Relaxed structures: TaW3Se8

One point defect at a time was put into TaW3Se8: Se vacancy (site 3 of 4); Se vacancy (site 4 of 4); Ta-on-W antisite (site 1 of 3). The perfect cell has 24 atoms. Its lattice was held, and the atoms relaxed.

A neutral Se vacancy (site 3 of 4) in TaW3Se8 (Pmm2), 24-atom cell, relaxed in PBE+D3(BJ) (VASP):
23
Lattice="-6.6347 0 0 3.3174 0 5.7514 0 12.6735 0" pbc="T T T"
Se -1.659 8.017 0.942
W -4.976 0 0.957
Se -4.976 4.485 0.953
Se -1.659 4.701 0.972
W -1.659 12.665 0.956
Ta -3.461 6.364 1.814
Ta 0.144 6.364 1.814
Se -3.313 1.664 1.919
Se -0.005 1.664 1.919
Se -3.322 10.997 1.915
Se 0.005 10.997 1.915
Se -3.277 4.719 3.832
Se -0.04 4.719 3.832
W -3.318 12.666 3.834
W 0.001 12.666 3.834
Se -3.284 7.998 3.873
Se -0.034 7.998 3.873
Se -1.659 1.663 4.787
Se 1.659 1.667 4.792
W 1.659 6.347 4.78
Se -1.659 10.997 4.797
Se 1.659 10.994 4.791
W -1.659 6.352 4.972

A neutral Se vacancy (site 4 of 4) in TaW3Se8 (Pmm2), 24-atom cell, relaxed in PBE+D3(BJ) (VASP):
23
Lattice="-6.6347 0 0 3.3174 0 5.7514 0 12.6735 0" pbc="T T T"
Se -4.977 4.613 0.947
Se -1.657 4.613 0.947
Se -4.976 8.051 0.949
Se -1.658 8.051 0.949
W -5.055 0.004 0.999
W -1.58 0.004 0.999
Se -3.317 1.663 1.92
Ta -3.317 6.335 1.885
Ta 0 6.334 1.889
Se 0 10.947 1.913
Se -3.317 11.036 1.874
W 0 0.002 3.74
W -3.317 0.001 3.83
Se -3.317 4.667 3.856
Se 0 4.662 3.855
Se -3.317 8.002 3.853
Se 0 8.004 3.854
Se -1.664 1.664 4.785
Se 1.664 1.664 4.785
W -1.655 6.338 4.826
W 1.655 6.338 4.826
Se -1.626 11.035 4.809
Se 1.626 11.035 4.809

A neutral Ta-on-W antisite (site 1 of 3) in TaW3Se8 (Pmm2), 24-atom cell, relaxed in PBE+D3(BJ) (VASP):
{"group": "Amm2", "cell": {"a": 12.673, "b": 6.635, "c": 11.503}, "sites": [["Se", "4c", 0.1318, 0, 0.6667], ["Se", "4c", 0.1319, 0, 0.1667], ["Se", "4c", 0.3604, 0, 0.8333], ["Se", "4c", 0.3666, 0, 0.3324], ["Se", "8f", 0.1318, 0.2499, 0.4168], ["Se", "8f", 0.3673, 0.2485, 0.0837], ["Ta", "2b", 0.5, 0, 0.6716], ["Ta", "4e", 0.5, 0.2435, 0.9139], ["W", "2a", 0, 0, 0.3333], ["W", "2a", 0, 0, 0.8334], ["W", "2b", 0.5, 0, 0.1672], ["W", "4d", 0, 0.2499, 0.0834]]}
